Relaxed structures from a DFT study of P on N's site in Ta3N5 (Cmcm)

They can include metastable forms and reference structures, such as a clean host or a free molecule. Learned potentials proposed many of the starting structures, and made any amorphous part.

A periodic cell (N99PTa60, charge +6), relaxed in r2SCAN:
160
Lattice="5.8084 -5.1308 10.2984 5.8084 -5.1308 -10.2984 13.553 5.1308 0" pbc="T T T"
Ta 15.515 -1.363 -9.671
N 13.585 -1.971 -9.516
N 5.815 -4.546 -9.131
Ta 9.729 -3.128 -7.697
Ta 13.566 -3.109 -7.713
N 11.61 -2.455 -7.726
N 15.497 -2.416 -7.707
Ta 5.816 -3.278 -7.564
N 9.713 -4.635 -6.367
N 13.516 -4.638 -6.359
N 15.508 0.484 -6.375
N 5.828 -4.683 -6.309
N 5.803 -1.994 -5.875
N 9.631 -1.983 -5.931
N 13.539 -1.969 -5.899
N 17.43 -1.968 -5.889
N 21.316 -1.987 -5.876
Ta 9.68 -6.475 -5.787
Ta 11.601 -1.37 -5.758
Ta 15.493 -1.378 -5.761
Ta 19.366 -1.436 -5.699
Ta 7.713 -1.344 -5.699
Ta 17.406 -3.77 -4.523
Ta 9.655 -3.72 -4.501
Ta 13.553 -3.717 -4.516
Ta 15.507 1.36 -4.518
Ta 5.803 -3.756 -4.426
N 3.872 -3.152 -4.362
N 11.599 -3.161 -4.374
N 19.359 -3.167 -4.373
N 7.73 -3.141 -4.355
N 15.483 -3.135 -4.385
N 9.519 -5.591 -3.916
N 13.703 -5.59 -3.916
N 7.75 -0.47 -3.911
N 11.604 -0.477 -3.927
N 15.482 -0.473 -3.916
N 19.345 -0.489 -3.893
Ta 9.513 -7.131 -2.688
Ta 13.717 -7.127 -2.692
N 5.793 -2.696 -2.555
N 9.672 -2.689 -2.558
N 13.542 -2.687 -2.564
N 17.404 -2.701 -2.563
N 21.24 -2.659 -2.559
Ta 3.848 -2.011 -2.55
Ta 11.612 -1.986 -2.572
Ta 15.477 -1.999 -2.568
N 11.632 2.417 -2.58
N 15.48 2.415 -2.57
Ta 13.557 3.101 -2.605
Ta 7.744 -2.004 -2.548
Ta 19.299 -2 -2.537
N 11.615 -7.416 -2.282
N 17.483 -5.596 -1.222
N 21.328 -5.596 -1.232
N 10.156 -5.55 -1.217
N 13.074 -5.548 -1.219
N 3.846 -0.456 -1.228
N 7.744 -0.477 -1.205
N 15.471 -0.471 -1.203
N 19.299 -0.46 -1.203
N 11.628 -0.448 -1.216
P 11.616 -6.252 -1.062
N 7.736 -3.182 -0.758
N 15.477 -3.176 -0.759
Ta 11.62 -8.968 -0.654
N 9.676 -8.212 -0.715
N 13.561 -8.211 -0.721
N 3.855 -3.119 -0.739
N 11.607 -3.076 -0.739
N 19.358 -3.13 -0.727
N 9.694 2.006 -0.742
N 13.555 2.06 -0.72
Ta 21.291 -3.776 -0.621
Ta 5.788 -3.738 -0.606
Ta 17.426 -3.748 -0.611
Ta 7.756 1.38 -0.613
Ta 11.618 1.39 -0.612
Ta 15.482 1.385 -0.61
Ta 9.678 -3.617 -0.535
Ta 13.545 -3.615 -0.539
Ta 17.507 -6.472 0.609
Ta 3.854 -1.35 0.628
Ta 7.724 -1.338 0.637
Ta 11.611 -1.331 0.635
Ta 15.484 -1.334 0.643
Ta 19.279 -1.331 0.626
Ta 13.556 3.739 0.648
Ta 9.523 -6.561 0.733
Ta 13.707 -6.558 0.729
N 15.536 -7.007 0.764
N 9.672 -1.983 0.757
N 13.54 -1.984 0.759
N 17.39 -1.958 0.782
N 5.801 -1.947 0.768
N 21.25 -1.868 0.768
N 11.628 3.194 0.789
N 15.489 3.183 0.783
N 9.606 -4.657 1.21
N 13.613 -4.66 1.205
N 5.757 -4.617 1.242
N 17.455 -4.636 1.226
N 21.293 -4.616 1.207
N 3.875 0.523 1.213
N 7.764 0.494 1.24
N 11.623 0.511 1.236
N 15.471 0.505 1.243
N 9.791 -7.568 2.441
N 13.451 -7.561 2.443
Ta 5.806 -3.075 2.546
Ta 9.671 -3.133 2.605
Ta 13.536 -3.14 2.61
Ta 17.39 -3.132 2.583
Ta 21.262 -3.148 2.6
N 19.366 -2.467 2.569
N 3.873 -2.381 2.59
N 7.746 -2.405 2.59
N 11.601 -2.434 2.576
N 15.465 -2.435 2.584
Ta 11.616 2.031 2.592
Ta 15.494 2.033 2.59
N 13.564 2.745 2.585
N 5.821 -4.662 3.904
N 9.709 -4.654 3.935
N 13.512 -4.656 3.933
N 17.393 -4.659 3.925
N 11.6 0.489 3.932
N 15.506 0.486 3.936
N 21.344 -1.972 4.339
N 5.805 -1.966 4.411
N 9.662 -1.994 4.413
N 13.546 -1.976 4.396
N 17.433 -1.97 4.373
Ta 11.609 -1.361 4.524
Ta 15.49 -1.383 4.524
Ta 19.372 -1.437 4.517
Ta 7.738 -1.337 4.509
Ta 9.698 -6.489 4.595
Ta 5.816 -3.828 5.631
Ta 9.727 -3.753 5.756
Ta 17.419 -3.762 5.763
Ta 13.564 -3.736 5.779
Ta 15.466 1.338 5.757
N 11.623 -3.165 5.925
N 15.498 -3.147 5.903
N 19.373 -3.14 5.877
N 3.924 -3.192 6.03
N 7.701 -3.187 6.028
N 9.681 -5.604 6.381
N 11.623 -0.485 6.372
N 15.488 -0.486 6.377
N 19.379 -0.487 6.358
N 9.741 -2.655 7.732
N 13.582 -2.711 7.729
Ta 11.684 -1.993 7.735
Ta 15.52 -2.014 7.725
N 19.363 -0.472 9.028
N 11.63 -3.14 9.556
Ta 9.693 -3.762 9.68

A periodic cell (N99PTa60, charge +5, atomic moments summing to 0.6 μB), relaxed in r2SCAN:
160
Lattice="5.8084 -5.1308 10.2984 5.8084 -5.1308 -10.2984 13.553 5.1308 0" pbc="T T T"
Ta 15.523 -1.36 -9.673
N 13.597 -1.981 -9.541
N 5.817 -4.526 -9.168
Ta 9.702 -3.14 -7.704
Ta 13.568 -3.122 -7.73
N 11.628 -2.444 -7.738
N 15.505 -2.418 -7.722
N 5.813 -4.65 -6.353
N 9.671 -4.645 -6.383
N 13.554 -4.644 -6.376
N 15.501 0.481 -6.384
N 9.664 -1.964 -5.944
N 13.554 -1.967 -5.919
N 17.434 -1.964 -5.899
N 21.3 -1.968 -5.902
Ta 9.673 -6.506 -5.774
Ta 11.619 -1.361 -5.79
Ta 15.498 -1.375 -5.77
Ta 19.365 -1.397 -5.727
Ta 7.743 -1.349 -5.745
Ta 9.685 -3.74 -4.557
Ta 13.552 -3.73 -4.561
Ta 5.817 -3.745 -4.48
Ta 17.427 -3.742 -4.516
Ta 15.502 1.366 -4.534
N 3.879 -3.145 -4.394
N 7.752 -3.139 -4.387
N 11.613 -3.138 -4.398
N 15.489 -3.147 -4.381
N 19.376 -3.136 -4.37
N 13.564 1.971 -4.421
N 9.7 -5.586 -3.927
N 13.522 -5.586 -3.923
N 7.734 -0.473 -3.938
N 11.612 -0.47 -3.944
N 15.502 -0.475 -3.926
N 19.385 -0.468 -3.91
N 11.621 -7.793 -2.563
Ta 9.687 -7.072 -2.604
Ta 13.555 -7.074 -2.606
N 5.804 -2.692 -2.575
N 9.678 -2.702 -2.571
N 13.554 -2.697 -2.572
N 17.434 -2.674 -2.563
Ta 3.854 -2.022 -2.578
Ta 7.726 -2 -2.57
Ta 11.62 -1.973 -2.595
Ta 15.518 -1.988 -2.575
Ta 19.377 -1.996 -2.557
N 11.627 2.416 -2.588
N 15.489 2.409 -2.585
Ta 13.557 3.081 -2.627
N 21.331 -2.684 -2.545
N 9.567 -5.585 -1.196
N 13.676 -5.586 -1.198
N 17.471 -5.61 -1.227
N 21.333 -5.603 -1.242
N 3.851 -0.469 -1.25
N 7.77 -0.487 -1.227
N 11.634 -0.463 -1.226
N 15.461 -0.471 -1.216
N 19.313 -0.464 -1.219
Ta 11.622 -8.984 -0.764
N 7.74 -3.167 -0.756
N 15.484 -3.166 -0.755
N 3.862 -3.122 -0.756
N 11.615 -3.113 -0.812
N 9.7 1.996 -0.759
Ta 21.264 -3.784 -0.658
Ta 9.694 -3.691 -0.728
Ta 13.54 -3.69 -0.734
N 19.366 -3.152 -0.749
N 13.558 2.043 -0.735
N 9.738 -8.219 -0.641
N 13.508 -8.218 -0.645
Ta 17.421 -3.758 -0.628
Ta 5.793 -3.742 -0.613
Ta 7.775 1.363 -0.62
Ta 11.629 1.377 -0.613
Ta 15.48 1.384 -0.61
Ta 9.484 -6.625 0.55
Ta 13.756 -6.625 0.547
Ta 17.53 -6.468 0.614
Ta 3.874 -1.361 0.625
Ta 7.753 -1.377 0.621
Ta 11.613 -1.372 0.623
Ta 15.454 -1.361 0.622
Ta 19.261 -1.33 0.619
Ta 13.563 3.779 0.651
N 15.569 -7.006 0.753
N 9.686 -2.057 0.756
N 13.539 -2.058 0.756
N 5.815 -1.956 0.763
N 17.38 -1.966 0.762
N 21.225 -1.867 0.756
N 11.635 3.186 0.77
N 15.491 3.186 0.767
N 10.197 -4.68 1.208
N 13.036 -4.681 1.203
N 5.748 -4.623 1.23
N 17.476 -4.632 1.218
N 21.283 -4.613 1.192
N 3.902 0.518 1.19
N 7.783 0.476 1.22
N 11.623 0.486 1.228
N 15.451 0.492 1.23
P 11.619 -5.366 1.681
N 9.716 -7.597 2.45
N 13.526 -7.594 2.449
Ta 5.794 -3.097 2.575
Ta 17.425 -3.113 2.581
Ta 21.282 -3.144 2.602
N 3.866 -2.4 2.573
N 7.747 -2.438 2.582
N 15.478 -2.443 2.582
N 19.363 -2.435 2.56
N 11.614 -2.342 2.6
Ta 11.621 2.024 2.576
Ta 15.485 2.027 2.575
N 13.559 2.75 2.573
Ta 11.62 -8.342 2.675
Ta 9.679 -3.041 2.671
Ta 13.553 -3.043 2.674
N 5.818 -4.636 3.921
N 9.64 -4.627 3.907
N 13.591 -4.629 3.905
N 17.414 -4.642 3.911
N 11.627 0.506 3.936
N 15.499 0.5 3.931
N 11.621 -7.093 4.403
N 5.801 -1.961 4.385
N 17.436 -1.955 4.378
N 21.324 -1.966 4.356
N 9.672 -1.949 4.398
N 13.554 -1.949 4.401
Ta 7.71 -1.355 4.536
Ta 19.374 -1.362 4.511
Ta 11.614 -1.328 4.547
Ta 15.52 -1.344 4.543
Ta 9.683 -6.482 4.553
Ta 5.812 -3.766 5.751
Ta 17.425 -3.752 5.753
Ta 9.671 -3.745 5.79
Ta 13.555 -3.738 5.794
Ta 15.506 1.377 5.774
N 3.883 -3.136 5.921
N 7.738 -3.138 5.92
N 11.608 -3.148 5.916
N 15.492 -3.149 5.902
N 9.674 -5.607 6.358
N 11.612 -0.464 6.389
N 15.512 -0.474 6.377
N 19.375 -0.486 6.36
N 9.659 -2.694 7.743
N 13.558 -2.703 7.72
Ta 11.628 -2.009 7.724
Ta 15.511 -2.024 7.713
N 19.367 -0.511 9.026
N 11.631 -3.17 9.543
Ta 9.731 -3.782 9.64

A periodic cell (N49PTa30, charge +6), relaxed in r2SCAN:
80
Lattice="0 -10.2616 0 0 0 10.2984 -9.6807 -5.1308 0" pbc="T T T"
Ta -3.835 -11.567 0.633
Ta -5.812 -6.43 0.634
N -5.772 -12.153 0.745
Ta -7.593 -11.665 0.741
N -7.734 -7.147 0.682
N -3.883 -7.021 0.745
Ta -2.057 -6.544 0.737
N -1.915 -2.023 0.692
Ta -9.663 -6.497 0.75
N -9.666 -14.856 1.152
N -7.499 -9.775 1.193
N -3.78 -9.736 1.202
N -5.871 -4.601 1.206
N -2.166 -4.649 1.186
N -7.849 -12.702 2.445
N -1.805 -7.572 2.445
N -5.786 -7.578 2.549
N -3.874 -2.441 2.548
Ta -7.703 -8.319 2.589
Ta -3.887 -8.265 2.593
N -9.668 -7.616 2.567
Ta -1.963 -3.183 2.589
Ta -5.779 -3.137 2.6
Ta -9.667 -13.579 2.729
N -7.767 -9.802 3.937
N -3.841 -9.784 3.913
N -5.804 -4.654 3.913
N -1.879 -4.671 3.933
N -9.666 -15.011 3.973
N -5.844 -12.24 4.343
N -3.813 -7.108 4.339
N -9.669 -12.312 4.422
N -7.709 -7.145 4.389
N -1.948 -2.016 4.387
Ta -3.882 -11.646 4.518
Ta -5.776 -6.518 4.519
Ta -7.762 -11.635 4.56
Ta -9.668 -6.636 4.553
Ta -1.896 -6.503 4.556
Ta -3.844 -8.909 5.744
Ta -5.809 -3.778 5.747
Ta -9.668 -14.096 5.819
Ta -7.69 -8.893 5.772
Ta -1.963 -3.761 5.771
N -7.745 -13.447 5.928
N -9.664 -8.346 5.908
N -5.764 -8.278 5.923
N -1.907 -8.317 5.93
N -3.887 -3.148 5.92
N -7.694 -10.76 6.385
N -3.908 -10.744 6.355
N -9.674 -5.702 6.398
N -5.759 -5.616 6.356
N -1.967 -5.629 6.38
N -9.665 -13.092 7.705
N -5.855 -12.922 7.742
Ta -7.753 -12.296 7.655
Ta -3.896 -12.251 7.688
N -3.795 -7.776 7.748
Ta -9.665 -7.206 7.669
Ta -1.893 -7.163 7.653
Ta -5.743 -7.117 7.689
N -7.71 -7.846 7.776
N -1.944 -2.725 7.769
N -8.186 -10.708 9.073
N -3.769 -10.729 9.068
N -9.672 -5.803 9.128
N -5.868 -5.595 9.074
N -1.471 -5.576 9.067
Ta -9.669 -14.188 9.518
N -5.673 -8.287 9.529
N -3.981 -3.139 9.532
N -7.846 -13.315 9.643
Ta -3.755 -8.887 9.64
N -1.807 -8.185 9.647
Ta -5.904 -3.748 9.643
N -9.67 -8.666 9.689
Ta -7.528 -8.746 9.713
Ta -2.134 -3.62 9.716
P -9.67 -10.389 9.752

A periodic cell (N49PTa30, charge +6), relaxed in HSE06:
80
Lattice="0 -10.2616 0 0 0 10.2984 -9.6807 -5.1308 0" pbc="T T T"
Ta -3.833 -11.606 0.633
Ta -5.853 -6.474 0.626
Ta -7.589 -11.697 0.729
Ta -2.096 -6.576 0.727
Ta -9.679 -6.521 0.667
N -5.769 -12.174 0.77
N -7.761 -7.139 0.776
N -3.918 -7.044 0.773
N -1.923 -2.01 0.781
N -9.678 -14.82 1.176
N -7.652 -9.798 1.193
N -3.836 -9.763 1.21
N -2.032 -4.673 1.192
N -5.849 -4.629 1.209
N -7.864 -12.686 2.441
N -1.822 -7.561 2.438
Ta -7.746 -8.312 2.607
Ta -3.918 -8.292 2.609
N -5.804 -7.626 2.572
Ta -5.776 -3.162 2.611
Ta -1.951 -3.183 2.607
N -3.887 -2.489 2.574
N -0.005 -2.432 2.583
Ta -0.003 -8.396 2.703
N -7.824 -9.809 3.945
N -3.859 -9.804 3.935
N -5.814 -4.674 3.933
N -1.843 -4.678 3.944
N -0.004 -9.84 3.97
N -5.875 -12.274 4.356
N -7.722 -7.156 4.392
N -0.004 -7.17 4.435
N -3.812 -7.139 4.351
N -1.964 -2.029 4.396
Ta -3.901 -11.674 4.532
Ta -5.784 -6.544 4.535
Ta -7.773 -11.613 4.564
Ta -1.916 -6.481 4.564
Ta 0 -1.516 4.567
Ta -9.679 -14.118 5.721
Ta -7.708 -8.874 5.785
Ta -3.88 -8.94 5.756
Ta -5.794 -3.807 5.756
Ta -1.968 -3.738 5.785
N -9.673 -8.29 5.904
N -5.779 -8.289 5.907
N -3.893 -3.158 5.905
N -7.79 -13.465 6.054
N -1.884 -8.332 6.056
N -7.59 -10.751 6.369
N -3.899 -10.764 6.357
N -5.788 -5.635 6.357
N -2.104 -5.619 6.367
N -0.003 -0.521 6.377
Ta -7.569 -12.279 7.631
Ta -2.1 -7.142 7.632
N -5.748 -12.947 7.734
Ta -3.823 -12.268 7.727
N -7.748 -7.871 7.725
N -3.924 -7.811 7.743
Ta -9.673 -7.169 7.719
Ta -5.839 -7.138 7.726
N -1.923 -2.738 7.716
N -9.68 -12.573 8.019
N -8.215 -10.692 9.081
N -3.825 -10.743 9.089
N -9.676 -5.603 9.052
N -5.849 -5.611 9.088
N -1.452 -5.559 9.078
P -9.676 -11.4 9.236
N -7.732 -13.34 9.579
N -5.815 -8.287 9.555
N -1.943 -8.207 9.586
N -3.86 -3.149 9.551
N -0.001 -3.024 9.589
Ta -9.679 -14.104 9.656
Ta -3.868 -8.907 9.678
Ta -5.811 -3.772 9.679
Ta -7.737 -8.765 9.756
Ta -1.947 -3.64 9.766

A periodic cell (N49PTa30, charge +5, net moment 1 μB), relaxed in HSE06:
80
Lattice="0 -10.2616 0 0 0 10.2984 -9.6807 -5.1308 0" pbc="T T T"
Ta -7.537 -11.779 0.541
Ta -2.152 -6.652 0.538
Ta -3.783 -11.643 0.616
Ta -5.904 -6.515 0.613
Ta -0.001 -1.41 0.643
N -3.955 -7.047 0.746
N -5.736 -12.18 0.752
N -7.777 -7.22 0.756
N -1.911 -2.085 0.759
N 0 -9.705 1.126
N -8.274 -9.838 1.185
N -3.84 -9.78 1.178
N -5.853 -4.65 1.184
N -1.432 -4.715 1.187
P -0.007 -5.387 1.679
N -7.783 -12.75 2.439
N -1.907 -7.619 2.439
Ta -3.885 -8.316 2.594
N -5.816 -7.622 2.556
Ta -5.814 -3.183 2.6
N -3.874 -2.483 2.559
N -0.006 -2.356 2.587
Ta -0.009 -8.373 2.656
Ta -7.742 -8.219 2.664
Ta -1.951 -3.09 2.661
N -7.696 -9.795 3.899
N -3.875 -9.806 3.927
N -0.006 -9.789 3.941
N -5.804 -4.676 3.93
N -1.981 -4.664 3.899
N -5.845 -12.27 4.349
N -3.847 -7.138 4.348
N -7.738 -7.123 4.377
N -0.005 -7.139 4.394
N -1.954 -1.993 4.376
Ta -7.762 -11.653 4.536
Ta -3.92 -11.659 4.533
Ta -5.769 -6.528 4.537
Ta -1.93 -6.522 4.533
Ta -0.005 -1.394 4.544
Ta -7.725 -8.897 5.75
Ta -1.958 -3.765 5.748
Ta -3.856 -8.92 5.761
Ta -0.001 -8.883 5.805
Ta -5.827 -3.786 5.764
N -7.745 -13.411 5.92
N -5.79 -8.295 5.91
N -1.936 -8.28 5.922
N -3.89 -3.164 5.908
N 0.001 -3.156 5.877
N -7.777 -10.751 6.339
N -1.909 -5.621 6.338
N -3.901 -10.77 6.356
N -5.79 -5.639 6.356
N -0.007 -0.491 6.359
N -5.834 -12.975 7.749
N -9.679 -12.949 7.726
Ta -3.904 -12.292 7.699
Ta -7.736 -12.228 7.699
N -7.737 -7.884 7.712
Ta -9.678 -7.173 7.663
Ta -5.767 -7.16 7.697
Ta -1.929 -7.096 7.695
N -1.944 -2.754 7.714
N -3.845 -7.842 7.751
N -0.008 -0.528 9.035
N -3.815 -10.769 9.06
N -7.624 -10.737 9.092
N -5.87 -5.638 9.061
N -2.062 -5.608 9.091
Ta -0.003 -9.014 9.546
N -5.816 -8.313 9.549
N -3.87 -3.18 9.549
N -0.002 -3.084 9.494
N -7.799 -13.36 9.641
Ta -7.766 -8.855 9.554
Ta -3.909 -8.944 9.627
N -1.884 -8.236 9.644
Ta -5.78 -3.816 9.641
Ta -1.925 -3.725 9.56

A periodic cell (N49PTa30, charge +4), relaxed in HSE06:
80
Lattice="0 -10.2616 0 0 0 10.2984 -9.6807 -5.1308 0" pbc="T T T"
Ta -7.571 -11.747 0.519
Ta -2.122 -6.622 0.511
Ta -3.803 -11.65 0.619
Ta -5.886 -6.524 0.615
Ta -0.002 -1.404 0.641
N -5.753 -12.191 0.76
N -7.775 -7.22 0.753
N -3.941 -7.063 0.754
N -1.917 -2.087 0.758
N -0.007 -9.716 1.15
N -8.262 -9.851 1.183
N -3.836 -9.787 1.186
N -5.865 -4.657 1.188
N -1.446 -4.731 1.177
P -0.01 -5.4 1.816
N -7.78 -12.731 2.469
N -1.918 -7.602 2.464
Ta -3.88 -8.297 2.582
Ta -0.014 -8.316 2.634
N -5.827 -7.622 2.558
Ta -5.825 -3.163 2.586
Ta -1.944 -3.111 2.647
N -3.867 -2.49 2.558
N -0.007 -2.352 2.578
Ta -7.751 -8.236 2.651
N -7.663 -9.8 3.909
N -3.876 -9.81 3.921
N -0.001 -9.78 3.927
N -5.804 -4.677 3.922
N -2.017 -4.671 3.907
N -5.836 -12.275 4.353
N -0.009 -7.16 4.433
N -7.745 -7.128 4.374
N -3.86 -7.145 4.354
N -1.949 -2.001 4.372
Ta -7.762 -11.665 4.524
Ta -3.91 -11.66 4.528
Ta -5.782 -6.525 4.534
Ta -1.934 -6.532 4.524
Ta -0.004 -1.376 4.527
Ta -7.731 -8.905 5.745
Ta -1.952 -3.772 5.745
Ta -3.868 -8.925 5.753
Ta -0.002 -8.885 5.795
Ta -5.817 -3.792 5.757
N -7.737 -13.421 5.917
N -5.795 -8.3 5.915
N -1.944 -8.294 5.923
N -3.885 -3.172 5.909
N 0 -3.17 5.886
N -7.785 -10.76 6.337
N -1.905 -5.631 6.336
N -3.898 -10.776 6.354
N -5.794 -5.644 6.357
N -0.01 -0.5 6.353
N -9.678 -12.955 7.721
N -5.828 -12.986 7.746
Ta -3.895 -12.298 7.702
Ta -7.735 -12.245 7.684
N -7.736 -7.882 7.72
Ta -9.676 -7.179 7.663
Ta -5.771 -7.167 7.703
Ta -1.929 -7.116 7.682
N -1.943 -2.754 7.719
N -3.85 -7.855 7.751
N -0.001 -0.526 9.043
N -3.822 -10.773 9.062
N -7.596 -10.743 9.071
N -5.857 -5.638 9.066
N -2.095 -5.614 9.067
N -0.003 -3.104 9.492
N -7.8 -13.363 9.627
Ta -0.003 -9.007 9.569
Ta -7.77 -8.869 9.574
Ta -3.906 -8.945 9.637
N -5.816 -8.319 9.552
N -1.886 -8.24 9.628
Ta -5.783 -3.81 9.649
Ta -1.923 -3.738 9.578
N -3.87 -3.184 9.554

A periodic cell (N49PTa30, charge +3, net moment 1 μB), relaxed in HSE06:
80
Lattice="0 -10.2616 0 0 0 10.2984 -9.6807 -5.1308 0" pbc="T T T"
Ta -7.658 -11.778 0.541
Ta -2.05 -6.644 0.527
Ta -3.828 -11.661 0.618
Ta -5.865 -6.526 0.614
Ta -0.002 -1.397 0.628
N -5.796 -12.198 0.76
N -7.765 -7.2 0.751
N -3.905 -7.073 0.752
N -1.925 -2.075 0.753
N -8.241 -9.83 1.181
N -3.844 -9.797 1.188
N -0.01 -9.758 1.178
N -5.853 -4.663 1.194
N -1.457 -4.713 1.176
P -0.004 -5.322 1.876
N -7.776 -12.729 2.494
N -1.921 -7.597 2.484
Ta -3.879 -8.294 2.575
Ta -0.015 -8.292 2.589
Ta -7.756 -8.226 2.641
N -5.821 -7.62 2.554
Ta -5.821 -3.158 2.578
Ta -1.931 -3.104 2.636
N -3.867 -2.489 2.553
N -0.004 -2.337 2.581
N -7.651 -9.796 3.91
N -3.874 -9.809 3.918
N -0.003 -9.769 3.92
N -5.802 -4.677 3.921
N -2.03 -4.669 3.907
N -5.829 -12.273 4.352
N -7.745 -7.123 4.371
N -3.864 -7.145 4.353
N -0.008 -7.147 4.423
N -1.947 -1.997 4.37
Ta -7.758 -11.661 4.531
Ta -3.901 -11.657 4.528
Ta -5.784 -6.523 4.533
Ta -1.936 -6.528 4.532
Ta -0.004 -1.359 4.519
Ta -7.734 -8.91 5.749
Ta -1.949 -3.775 5.745
Ta -3.871 -8.921 5.752
Ta -0.003 -8.886 5.779
Ta -5.814 -3.787 5.754
N -7.737 -13.421 5.91
N -5.798 -8.299 5.91
N -1.946 -8.295 5.914
N -3.881 -3.17 5.908
N 0 -3.167 5.887
N -7.781 -10.761 6.344
N -1.911 -5.631 6.34
N -3.892 -10.774 6.352
N -5.798 -5.641 6.355
N -0.006 -0.494 6.353
N -5.821 -12.983 7.737
Ta -7.738 -12.265 7.696
Ta -3.891 -12.3 7.705
N -7.739 -7.881 7.718
N -3.861 -7.855 7.738
N 0 -7.834 7.719
Ta -9.674 -7.175 7.672
Ta -5.777 -7.168 7.706
Ta -1.927 -7.133 7.692
N -1.942 -2.752 7.719
N -7.665 -10.763 9.076
N -3.845 -10.776 9.065
N -5.84 -5.64 9.067
N -2.031 -5.63 9.066
N -0.004 -0.522 9.056
N -5.818 -8.322 9.548
N -3.871 -3.192 9.549
N -0.001 -3.134 9.48
N -7.782 -13.398 9.582
Ta -0.005 -8.98 9.602
Ta -7.775 -8.887 9.586
Ta -3.901 -8.942 9.641
N -1.907 -8.264 9.586
Ta -1.92 -3.754 9.587
Ta -5.794 -3.805 9.652

A periodic cell (N49PTa30, charge +2), relaxed in HSE06:
80
Lattice="0 -10.2616 0 0 0 10.2984 -9.6807 -5.1308 0" pbc="T T T"
Ta -2.148 -6.641 0.468
Ta -3.821 -11.678 0.625
Ta -7.553 -11.488 0.593
Ta -5.87 -6.469 0.59
Ta -0.008 -1.382 0.641
N -7.771 -7.08 0.743
N -5.734 -12.246 0.77
N -3.968 -7.118 0.764
N -1.921 -2.112 0.759
N -7.304 -9.658 1.148
N -0.029 -9.704 1.147
N -3.881 -9.81 1.182
N -1.414 -4.784 1.181
N -5.848 -4.636 1.206
P -0.102 -5.841 1.644
N -7.807 -12.677 2.459
Ta -3.921 -8.322 2.588
Ta -0.09 -8.296 2.622
Ta -7.693 -8.241 2.562
N -2.021 -7.762 2.572
N -9.662 -7.535 2.559
N -5.832 -7.501 2.583
Ta -1.914 -3.153 2.627
Ta -5.852 -3.129 2.563
N -3.855 -2.514 2.574
N -9.664 -14.919 3.94
N -7.774 -9.79 3.899
N -3.943 -9.835 3.929
N -5.838 -4.654 3.926
N -1.976 -4.704 3.902
N -5.845 -12.258 4.355
N -3.885 -7.157 4.387
N -7.743 -7.12 4.401
N -1.931 -2.032 4.357
Ta -3.899 -11.684 4.518
Ta -7.783 -11.646 4.52
N -0.023 -7.167 4.465
Ta -1.959 -6.561 4.527
Ta -9.662 -6.518 4.527
Ta -5.807 -6.507 4.519
Ta -7.731 -8.899 5.729
Ta -5.824 -3.772 5.748
Ta -1.94 -3.785 5.742
Ta -9.679 -14.03 5.783
Ta -3.882 -8.939 5.758
N -7.746 -13.421 5.939
N -5.8 -8.297 5.918
N -1.952 -8.321 5.921
N -3.873 -3.18 5.904
N -0.001 -3.179 5.897
N -7.736 -10.752 6.339
N -1.928 -5.646 6.343
N -3.859 -10.794 6.354
N -5.778 -5.612 6.358
N -0.023 -0.512 6.358
N -5.818 -12.938 7.744
Ta -3.88 -12.31 7.708
Ta -7.753 -12.248 7.718
N -3.85 -7.873 7.728
N -7.725 -7.814 7.698
N -0.014 -7.823 7.718
Ta -9.651 -7.179 7.675
Ta -5.777 -7.139 7.688
Ta -1.949 -7.138 7.672
N -1.924 -2.793 7.731
N -9.661 -5.631 9.041
N -3.824 -10.782 9.062
N -7.823 -10.691 9.066
N -5.852 -5.589 9.061
N -2.15 -5.623 9.067
N -5.782 -8.258 9.493
N -9.657 -8.226 9.523
N -3.86 -3.19 9.546
Ta -9.641 -14.104 9.576
N -7.782 -13.332 9.589
Ta -3.918 -8.95 9.645
Ta -7.72 -8.827 9.632
N -1.89 -8.253 9.618
Ta -1.914 -3.744 9.6
Ta -5.823 -3.749 9.669

A periodic cell (N49PTa30, charge +1, net moment 1 μB), relaxed in HSE06:
80
Lattice="0 -10.2616 0 0 0 10.2984 -9.6807 -5.1308 0" pbc="T T T"
Ta -2.048 -6.671 0.509
Ta -3.837 -11.671 0.617
Ta -7.621 -11.533 0.577
Ta -5.838 -6.477 0.589
Ta -0.007 -1.385 0.632
N -7.759 -7.075 0.741
N -5.761 -12.227 0.775
N -3.923 -7.111 0.763
N -1.93 -2.086 0.764
N -7.324 -9.672 1.14
N -3.876 -9.812 1.184
N -0.007 -9.734 1.166
N -1.442 -4.739 1.191
N -5.836 -4.635 1.206
P -0.11 -5.723 1.751
N -7.817 -12.671 2.475
Ta -7.694 -8.248 2.544
Ta -3.916 -8.316 2.573
Ta -0.084 -8.29 2.596
N -2.013 -7.776 2.58
N -9.659 -7.527 2.566
N -5.83 -7.507 2.576
Ta -5.851 -3.117 2.557
Ta -1.917 -3.134 2.62
N -3.862 -2.508 2.574
N -9.67 -14.919 3.933
N -7.753 -9.789 3.905
N -3.945 -9.832 3.925
N -5.842 -4.651 3.92
N -1.996 -4.697 3.899
N -5.846 -12.256 4.354
N -3.886 -7.154 4.38
N -7.741 -7.121 4.397
N -1.934 -2.021 4.36
Ta -3.897 -11.677 4.52
Ta -7.785 -11.644 4.517
N -0.024 -7.165 4.463
Ta -1.957 -6.554 4.531
Ta -9.659 -6.517 4.52
Ta -5.809 -6.505 4.515
Ta -7.733 -8.897 5.735
Ta -5.826 -3.769 5.744
Ta -1.945 -3.791 5.742
Ta -3.883 -8.93 5.753
Ta -0.004 -8.906 5.772
N -7.748 -13.422 5.933
N -5.802 -8.294 5.91
N -1.952 -8.326 5.912
N -3.878 -3.179 5.904
N -0.006 -3.183 5.895
N -7.74 -10.752 6.343
N -1.938 -5.648 6.338
N -3.859 -10.789 6.354
N -5.784 -5.61 6.353
N -0.015 -0.516 6.359
N -5.82 -12.941 7.739
Ta -7.757 -12.255 7.714
Ta -3.874 -12.311 7.711
N -3.863 -7.858 7.711
N -7.729 -7.816 7.691
N -0.007 -7.839 7.717
Ta -9.659 -7.186 7.683
Ta -1.943 -7.156 7.693
Ta -5.783 -7.136 7.69
N -1.93 -2.791 7.732
N -3.85 -10.78 9.06
N -7.854 -10.7 9.062
N -2.03 -5.651 9.06
N -5.847 -5.585 9.059
N -0.005 -0.511 9.051
N -9.658 -8.253 9.521
N -5.781 -8.247 9.492
N -3.86 -3.199 9.543
Ta -9.665 -14.098 9.588
N -7.783 -13.339 9.587
Ta -3.905 -8.936 9.644
Ta -7.714 -8.84 9.649
N -1.911 -8.303 9.559
Ta -1.911 -3.777 9.623
Ta -5.824 -3.746 9.672
